Ti6CON (P42nm)

Ti6CON was modelled from Ti6C2N (P42/mnm) by replacing 50% of the C by O in an ordered pattern.

Structure relaxed by r2SCAN in a DFT program. Relaxed separately: the hybrid HSE06, PBEsol and the machine-learned potential MACE-MPA-0.

Computing times, on virtual CPUs of a shared AMD EPYC server
Method | k-points | One run
r2SCAN | 7×7×4 | 2 min on 1 CPU
PBEsol | 7×7×4 | 70 s on 1 CPU
r2SCAN (second run) | 7×7×4 | 76 s on 1 CPU
HSE06 | 7×7×4 | 1.9 min on 8 CPUs
HSE12s | 7×7×4 | 1.8 min on 8 CPUs
MACE-MPA-0 | n/a | under 1 s on 1 CPU
PBEsol+DMFT (w2dynamics) | 8×8×4 | not given
One run is the wall time to compute the 18-atom cell from scratch, at fixed geometry with those k-points, plus any analysis of its bands, orbitals and charges, which differs between methods. DMFT's k-points and times are for primitive cells, which can have fewer atoms, and one run covers its bands and all the iterations of its loop.

The formation energy's elemental references include diamond-cubic C. HSE06 tends to make a metal's bands too wide and its moments too large, so a GGA is often nearer to measurement. The density of states is a broadened average over interpolated bands, and can be 20% or more from the value at the Fermi level itself.

data_Ti6CON
_symmetry_space_group_name_H-M 'P42nm'
_symmetry_Int_Tables_number 102
_cell_length_a 4.961
_cell_length_b 4.961
_cell_length_c 9.138
_cell_angle_alpha 90
_cell_angle_beta 90
_cell_angle_gamma 90
loop_
_atom_site_label
_atom_site_fract_x
_atom_site_fract_y
_atom_site_fract_z
O1 0 0 0.3324
C1 0 0 0.6658
N1 0 0 0.0018
Ti1 0.2053 0.7947 0.4978
Ti2 0.2986 0.2986 0.3363
Ti3 0.2049 0.7951 0.166

Formation energy (eV/atom): r2SCAN gives −1.431, HSE06 gives −1.386, PBEsol gives −1.399, MACE-MPA-0 gives −1.325
Volume per atom (Å³): r2SCAN gives 12.49, HSE06 gives 12.29, PBEsol gives 12.24, MACE-MPA-0 gives 12.56
Bulk modulus (GPa): r2SCAN gives 202, PBEsol gives 206, MACE-MPA-0 gives 204
Density of states within 0.4 eV of E_F (states/eV per atom): r2SCAN gives 0.48, HSE06 gives 0.35, PBEsol gives 0.52
Shear modulus (GPa): r2SCAN gives 105, PBEsol gives 112, MACE-MPA-0 gives 101

It has no band gap in r2SCAN, and the states at the Fermi level are mainly Ti d. It has none in HSE06 or HSE12s either. Dynamical mean-field theory (PBEsol+DMFT in w2dynamics; U = 4.6 eV and J = 0.57 eV on Ti d; a static U of 6 eV on N p and 8 eV on O p) describes the paramagnet at 600 K. Such results depend on U and J, and some true Mott insulators stay metals. The paramagnet is a Fermi liquid. It has a mass enhancement of 1.2 and no large unscreened d moment.

At 0 K, PBEsol finds no imaginary vibration at the zone centre.